Crystal record: Cd3AlGa2Sb3Te3 (Cm)

Cd3AlGa2Sb3Te3 was built from CdAlSbTe (R3m) by replacing 66.7% of the Al by Ga in an ordered pattern.

Structure relaxed by HSE06 in our DFT code. Relaxed separately: r2SCAN (our DFT code) and the machine-learned potential PET-MAD-S 1.6.

Computing times, on virtual CPUs of a shared AMD EPYC server
Method | k-points | One run
HSE06 (our DFT code) | 4×4×3 | 2.2 min on 4 CPUs
HSE06 (VASP) | 2×2×2 | not given
r2SCAN (our DFT code) | 4×4×3 | 2.4 min on 1 CPU
rSCAN (VASP) | 4×4×3 | not given
MVS (VASP) | 4×4×3 | not given
r2SCANh (VASP) | 2×2×2 | not given
PET-MAD-S 1.6 | n/a | under 1 s on 1 CPU
One run is the wall time to compute the 12-atom cell from scratch, at fixed geometry with those k-points, plus any analysis of its bands, orbitals and charges, which differs between methods. Semilocal runs correct the energies, forces and stresses of HSE06 (VASP) for a coarse k-mesh, and a single run's time leaves them out.

Spin-orbit coupling is left out of the properties listed below, though the crystal holds Sb and Te.

The crystal is monoclinic (Cm). Its primitive cell in extended XYZ format, in Å:
12
Lattice="6.6801 -3.8568 -0.001 6.6801 3.8566 -0.0005 -2.2275 1.2861 7.4391" pbc="T T T"
Ga 8.906 2.571 3.851
Ga 4.453 2.572 3.851
Al 6.68 -1.286 3.797
Cd 6.681 3.843 0.001
Cd 4.44 0.008 0
Cd 8.919 0.006 0.001
Sb 6.68 1.283 4.645
Sb 4.456 -2.57 4.645
Sb 2.224 1.287 4.644
Te 4.454 2.571 1.171
Te 8.907 2.571 1.171
Te 6.679 -1.285 1.15

Property | Method and value
Band gap (eV) | HSE06 gives 0.94, r2SCAN gives 0.64
Formation energy (eV/atom) | HSE06 gives −0.394, r2SCAN gives −0.370, PET-MAD-S 1.6 gives −0.380
Volume per atom (Å³) | HSE06 gives 31.94, r2SCAN gives 31.90, PET-MAD-S 1.6 gives 32.03
Bulk modulus (GPa) | PET-MAD-S 1.6 gives 42
Harmonic-mean electron mass (m_e) | r2SCAN gives 0.052

In HSE06 the gap is direct in this ordered cell; the valence edge is mainly Sb p and Te p; the conduction edge is mainly Sb s and Ga s. MVS in the program VASP disagrees on the band gap, giving 1.68 eV. LDA in the program VASP disagrees on the band gap, giving 0.07 eV.

At 0 K, PBEsol in our DFT code finds no imaginary vibration at the zone centre.